Trigonal MnMoH from first principles

MnMoH was modelled from TiMoH (Cm; itself made from V2H by substitution) by replacing Ti by Mn.

Method
The geometry is from PBEsol (VASP, 520 eV cutoff) under symmetry constraints. Values from the machine-learned potential PET-OMat-S follow a separate relaxation.

Computing times, on virtual CPUs of a shared server
Method | k-points | One run
PBEsol (VASP) | 15×15×8 | not given
r2SCAN (Quantum ESPRESSO) | 15×15×8 | 4.2 min on 4 CPUs
PET-OMat-S | n/a | under 1 s on 1 CPU
One run is the wall time to compute the 3-atom cell from scratch, at fixed geometry with those k-points, plus any analysis of its bands, orbitals and charges, which differs between methods.

The density of states is a broadened average over interpolated bands, and can be 20% or more from the value at the Fermi level itself. The properties listed below are for a state with no moment on Mn. The formation energy's elemental references include antiferromagnetic fcc Mn. The Fermi velocity is from interpolated bands, which at times puts it 10 to 20% too low.

Structure
The crystal is trigonal, P3m1 (No. 156), with a = 2.716 Å, c = 4.350 Å. Its sites are H 1a (0, 0, 0.959); Mn 1b (1/3, 2/3, 0.755); Mo 1c (2/3, 1/3, 0.285).

Stability
At 0 K, PET-OMat-S finds no imaginary vibration at the zone centre.

Properties
Property | PBEsol | PET-OMat-S
Formation energy (eV/atom) | 0.014 | 0.056
Volume per atom (Å³) | 9.26 | 9.61
Bulk modulus (GPa) | n/a | 197
Density of states at E_F (states/eV per atom) | 0.74 | n/a
Mean Fermi velocity (10⁵ m/s) | 2.9 | n/a

It has no band gap in PBEsol, and the states at the Fermi level are mainly Mn d and Mo d.